Relaxed structures: Al2GaNP2

Films of Al2GaNP2 with (11-20) faces were cut to different thicknesses. Each has the bulk's composition, and bare surfaces. Indices refer to the conventional cell of the ordered crystal (P3m1). The in-plane lattice was held at the bulk's, and all atoms relaxed.

The (11-20) surface of Al2GaNP2 (P3m1), 3.6 Å film, relaxed in PBEsol (Quantum ESPRESSO):
12
Lattice="8.9587 0 0 0 6.3058 0 0 0 14.8214" pbc="T T F"
P 8.077 5.518 6.111
P 1.946 2.365 6.302
Ga 6.033 5.518 7.158
Al 0.264 0.788 7.411
Al 3.261 0.788 7.411
N 5.055 0.788 7.411
Al 0.264 3.941 7.411
Al 3.261 3.941 7.411
N 5.055 3.941 7.411
Ga 6.033 2.365 7.663
P 1.946 5.518 8.519
P 8.077 2.365 8.71

The (11-20) surface of Al2GaNP2 (P3m1), 5.5 Å film, relaxed in PBEsol (Quantum ESPRESSO):
18
Lattice="8.9587 0 0 0 6.3058 0 0 0 16.6428" pbc="T T F"
P 8.029 5.324 6.148
P 2.468 3.212 6.161
Al 0.197 3.366 6.699
N 5.081 0.851 6.834
Al 3.297 1.148 6.769
Ga 5.85 5.426 6.942
Ga 5.721 2.034 8.321
P 8.091 2.049 8.321
Al 3.218 4.011 8.321
N 5.13 4.1 8.321
P 2.135 6.113 8.321
Al 8.73 6.094 8.321
Ga 5.85 5.426 9.701
N 5.081 0.851 9.809
Al 3.297 1.148 9.874
Al 0.197 3.366 9.944
P 2.468 3.212 10.482
P 8.029 5.324 10.494

The (11-20) surface of Al2GaNP2 (P3m1), 7.3 Å film, relaxed in PBEsol (Quantum ESPRESSO):
24
Lattice="8.9587 0 0 0 6.3058 0 0 0 18.4642" pbc="T T F"
P 2.453 3.175 6.08
P 8.02 5.336 6.105
Al 0.216 3.424 6.763
Al 3.312 1.178 6.867
N 5.083 0.845 7.036
Ga 5.928 5.445 7.141
Al 8.849 6.211 8.129
Al 3.23 4.055 8.156
Ga 5.723 2.106 8.327
P 8.072 2.096 8.322
N 5.125 4.121 8.34
P 2.221 6.149 8.376
N 5.125 0.968 10.124
P 2.221 2.996 10.088
P 8.072 5.249 10.142
Ga 5.723 5.259 10.137
Al 3.23 0.902 10.309
Al 8.849 3.058 10.336
Ga 5.928 2.292 11.323
N 5.083 3.997 11.428
Al 3.312 4.331 11.597
Al 0.216 0.271 11.702
P 2.453 0.022 12.384
P 8.02 2.183 12.359
